Relaxed structures: CsRbSiBrI5

Films of CsRbSiBrI5 with (010) faces were cut to different thicknesses. Each has the bulk's composition, and bare surfaces. Indices refer to the conventional cell of the ordered crystal (Imm2). On the tetragonal axes of the simpler crystal in which Rb and Cs aren't told apart, (010) is of the type {100}. The in-plane lattice was held at the bulk's, and all atoms relaxed.

The (010) surface of CsRbSiBrI5 (Imm2), 4.0 Å film, relaxed in PBEsol (GPAW):
9
Lattice="11.0705 0 0 0 7.9021 0 0 0 16.7772" pbc="T T F"
I 5.537 2.081 6.472
I 5.537 5.821 6.472
Rb 3.325 0 8.389
Cs 7.977 0 8.389
I 2.854 3.951 8.389
Si 5.552 3.951 8.389
Br 7.961 3.951 8.389
I 5.537 2.081 10.305
I 5.537 5.821 10.305

The (010) surface of CsRbSiBrI5 (Imm2), 7.9 Å film, relaxed in PBEsol (GPAW):
18
Lattice="11.0705 0 0 0 7.9021 0 0 0 20.741" pbc="T T F"
I 5.542 2.04 6.62
I 5.542 5.862 6.62
Si 5.557 3.951 8.426
Cs 8.17 0 8.496
I 2.89 3.951 8.461
Br 7.966 3.951 8.503
Rb 3.038 0 8.732
I 0.021 1.863 10.312
I 0.021 6.039 10.312
I 5.557 2.088 10.429
I 5.557 5.814 10.429
Rb 8.573 3.951 12.008
Br 2.431 0 12.238
Cs 2.635 3.951 12.245
Si 0.021 0 12.315
I 8.425 0 12.28
I 0.006 1.911 14.121
I 0.006 5.991 14.121

The (010) surface of CsRbSiBrI5 (Imm2), 11.9 Å film, relaxed in PBEsol (GPAW):
27
Lattice="11.0705 0 0 0 7.9021 0 0 0 24.7048" pbc="T T F"
I 5.549 2.043 6.542
I 5.549 5.859 6.542
I 2.886 3.951 8.417
Si 5.57 3.951 8.351
Cs 8.172 0 8.484
Br 7.978 3.951 8.457
Rb 3.051 0 8.696
I 5.56 2.085 10.338
I 5.56 5.817 10.338
I 0.022 1.887 10.452
I 0.022 6.015 10.452
Si 0.023 0 12.352
Br 2.439 0 12.352
I 8.43 0 12.352
Cs 2.784 3.951 12.352
Rb 8.264 3.951 12.352
I 0.022 1.887 14.253
I 0.022 6.015 14.253
I 5.56 2.085 14.367
I 5.56 5.817 14.367
Rb 3.051 0 16.009
Cs 8.172 0 16.221
Br 7.978 3.951 16.248
I 2.886 3.951 16.288
Si 5.57 3.951 16.354
I 5.549 2.043 18.163
I 5.549 5.859 18.163

The (010) surface of CsRbSiBrI5 (Imm2), 15.9 Å film, relaxed in PBEsol (GPAW):
36
Lattice="11.0705 0 0 0 7.9021 0 0 0 28.6686" pbc="T T F"
I 5.533 2.043 6.564
I 5.533 5.859 6.564
Si 5.564 3.951 8.374
Cs 8.165 0 8.472
I 2.889 3.951 8.453
Br 7.971 3.951 8.461
Rb 3.045 0 8.702
I 0.008 1.886 10.378
I 5.57 2.082 10.364
I 5.57 5.82 10.364
I 0.008 6.016 10.378
Si 0.034 0 12.285
Br 2.445 0 12.271
I 8.433 0 12.324
Rb 8.307 3.951 12.283
Cs 2.802 3.951 12.354
I 0.041 1.889 14.172
I 0.041 6.013 14.172
I 5.576 2.062 14.497
I 5.576 5.84 14.497
Cs 8.337 0 16.314
I 2.898 3.951 16.345
Rb 2.771 0 16.386
Si 5.569 3.951 16.383
Br 7.981 3.951 16.398
I 0.034 1.869 18.305
I 5.544 2.065 18.291
I 5.544 5.837 18.291
I 0.034 6.033 18.305
Rb 8.58 3.951 19.967
Br 2.436 0 20.208
I 8.424 0 20.216
Cs 2.63 3.951 20.197
Si 0.029 0 20.294
I 11.068 1.908 22.105
I 11.068 5.995 22.105
